Crystal record: Ba3SrBiSb (Imm2)

Ba3SrBiSb was modelled from Ba3SrBi2 (Immm; itself made from Ba2Bi by substitution) by making a 1 + 1 superlattice of Bi and Sb (001) planes ({001} on the underlying tetragonal axes).

GPAW relaxed the cell in PBE, with GPAW's PBE PAW data sets, plane waves to 550 eV, Gaussian smearing of 0.1 eV. That geometry also served for r2SCAN (VASP). A copy was also relaxed with the machine-learned potential MACE-MPA-0.

Computing times, on virtual CPUs of a shared server
Method | k-points | One run
PBE (GPAW) | 7×7×7 | 4.4 min on 8 CPUs
r2SCAN (VASP) | 7×7×7 | not given
MACE-MPA-0 | n/a | under 1 s on 1 CPU
One run is the wall time to compute the 6-atom cell from scratch, at fixed geometry with those k-points, plus any analysis of its bands, orbitals and charges, which differs between methods.

The density of states is a broadened average over interpolated bands, and can be 20% or more from the value at the Fermi level itself. The k-mesh alone can make changes of about 3% in the density of states, so its trend here is hardly resolved.

Formation energy (eV/atom): PBE gives −0.835, MACE-MPA-0 gives −0.818
Volume per atom (Å³): PBE gives 43.96, MACE-MPA-0 gives 43.22
Bulk modulus (GPa): MACE-MPA-0 gives 22
Density of states within 0.4 eV of E_F (states/eV per atom): PBE gives 0.53, r2SCAN gives 0.44
Shear modulus (GPa): MACE-MPA-0 gives 13

It has no band gap in PBE.

At 0 K, local-orbital optB88-vdW in the program CP2K finds no imaginary vibration at the zone centre.

The crystal is orthorhombic (Imm2). Its primitive cell in POSCAR format:
Ba3SrBiSb
1.0
5.2688 0 0
0 5.315 0
2.6344 2.6575 9.4177
Sr Ba Sb Bi
1 3 1 1
Direct
0.5018 0.0018 0.9964
0.3204 0.3204 0.3591
0.6773 0.6773 0.6453
0.0017 0.5017 0.9966
0.1317 0.1317 0.7367
0.8671 0.8671 0.2658